Monoclinic B4AlSbAs4 from first principles

This crystal was built from Ga4AlSb5 (Imm2; itself made from GaSb by substitution) by replacing Ga by B, then replacing 80% of the Sb by As in an ordered pattern.

We optimised the atoms and lattice with plane-wave PBE in VASP, keeping the symmetry. For comparison we relaxed it with the machine-learned potential PET-OMAD-S.

Computing times, on virtual CPUs of a shared server
Method | k-points | One run
PBE (VASP) | 8×8×8 | 1.8 min on 6 CPUs
PET-OMAD-S | n/a | under 1 s on 1 CPU
One run is the wall time to compute the 10-atom cell from scratch, at fixed geometry with those k-points, plus any analysis of its bands, orbitals and charges, which differs between methods.

data_B4AlSbAs4
_symmetry_space_group_name_H-M 'Cm'
_symmetry_Int_Tables_number 8
_cell_length_a 18.736
_cell_length_b 3.577
_cell_length_c 5.135
_cell_angle_alpha 90
_cell_angle_beta 105.66
_cell_angle_gamma 90
loop_
_atom_site_label
_atom_site_fract_x
_atom_site_fract_y
_atom_site_fract_z
Al1 0.9995 0 0.0088
B1 0.6073 0 0.6143
B2 0.1984 0 0.2024
B3 0.7938 0 0.7573
B4 0.4005 0 0.4092
As1 0.1108 0 0.8486
As2 0.6969 0 0.4345
Sb1 0.3001 0 0.0328
As3 0.8893 0 0.6233
As4 0.5034 0 0.3189

Al has 4 As at 2.38 to 2.44 Å.

Property | PBE | PET-OMAD-S
Band gap (eV) | 0.61 | n/a
Formation energy (eV/atom) | 0.081 | 0.078
Volume per atom (Å³) | 16.57 | 16.07
Bulk modulus (GPa) | n/a | 107
Harmonic-mean hole mass (m_e) | 0.24 | n/a

In PBE the gap is indirect; the valence edge is mainly As p and B p.

At 0 K, PET-OMAD-S finds no imaginary vibration in a supercell of 80 atoms. In PBE it is unstable against its elements.